Relaxed structures: Ba2LaCu3O7

A uniaxial stress strained Ba2LaCu3O7 along [001]. Positive strain is tensile. Indices refer to the conventional cell of the ordered crystal (Pmmm). The atoms and the rest of the lattice relaxed, so that the only stress is the imposed one.

Ba2LaCu3O7 (Pmmm), relaxed in PBE (VASP):
{"group": "Pmmm", "cell": {"a": 3.912, "b": 3.984, "c": 11.924}, "sites": [["Ba", "2q", 0, 0, 0.179], ["Cu", "1f", 0.5, 0.5, 0], ["Cu", "2t", 0.5, 0.5, 0.344], ["La", "1c", 0, 0, 0.5], ["O", "1b", 0.5, 0, 0], ["O", "2r", 0, 0.5, 0.3692], ["O", "2s", 0.5, 0, 0.3673], ["O", "2t", 0.5, 0.5, 0.1572]]}

Ba2LaCu3O7 (Pmmm), -1% uniaxial strain along [001], relaxed in PBE (VASP):
{"group": "Pmmm", "cell": {"a": 3.923, "b": 3.991, "c": 11.805}, "sites": [["Ba", "2q", 0, 0, 0.1791], ["Cu", "1f", 0.5, 0.5, 0], ["Cu", "2t", 0.5, 0.5, 0.3437], ["La", "1c", 0, 0, 0.5], ["O", "1b", 0.5, 0, 0], ["O", "2r", 0, 0.5, 0.3683], ["O", "2s", 0.5, 0, 0.367], ["O", "2t", 0.5, 0.5, 0.1584]]}

Ba2LaCu3O7 (Pmmm), -2% uniaxial strain along [001], relaxed in PBE (VASP):
{"group": "Pmmm", "cell": {"a": 3.936, "b": 3.997, "c": 11.686}, "sites": [["Ba", "2q", 0, 0, 0.1792], ["Cu", "1f", 0.5, 0.5, 0], ["Cu", "2t", 0.5, 0.5, 0.3437], ["La", "1c", 0, 0, 0.5], ["O", "1b", 0.5, 0, 0], ["O", "2r", 0, 0.5, 0.3675], ["O", "2s", 0.5, 0, 0.3669], ["O", "2t", 0.5, 0.5, 0.1595]]}

Ba2LaCu3O7 (Pmmm), -3% uniaxial strain along [001], relaxed in PBE (VASP):
{"group": "Pmmm", "cell": {"a": 3.95, "b": 4.003, "c": 11.566}, "sites": [["Ba", "2q", 0, 0, 0.1793], ["Cu", "1f", 0.5, 0.5, 0], ["Cu", "2t", 0.5, 0.5, 0.344], ["La", "1c", 0, 0, 0.5], ["O", "1b", 0.5, 0, 0], ["O", "2r", 0, 0.5, 0.3666], ["O", "2s", 0.5, 0, 0.3668], ["O", "2t", 0.5, 0.5, 0.1606]]}

Ba2LaCu3O7 (Pmmm), -3% uniaxial strain along [001], other dimensions held, relaxed in PBE (VASP):
{"group": "Pmmm", "cell": {"a": 3.912, "b": 3.984, "c": 11.566}, "sites": [["Ba", "2q", 0, 0, 0.1789], ["Cu", "1f", 0.5, 0.5, 0], ["Cu", "2t", 0.5, 0.5, 0.3439], ["La", "1c", 0, 0, 0.5], ["O", "1b", 0.5, 0, 0], ["O", "2r", 0, 0.5, 0.367], ["O", "2s", 0.5, 0, 0.3662], ["O", "2t", 0.5, 0.5, 0.1604]]}
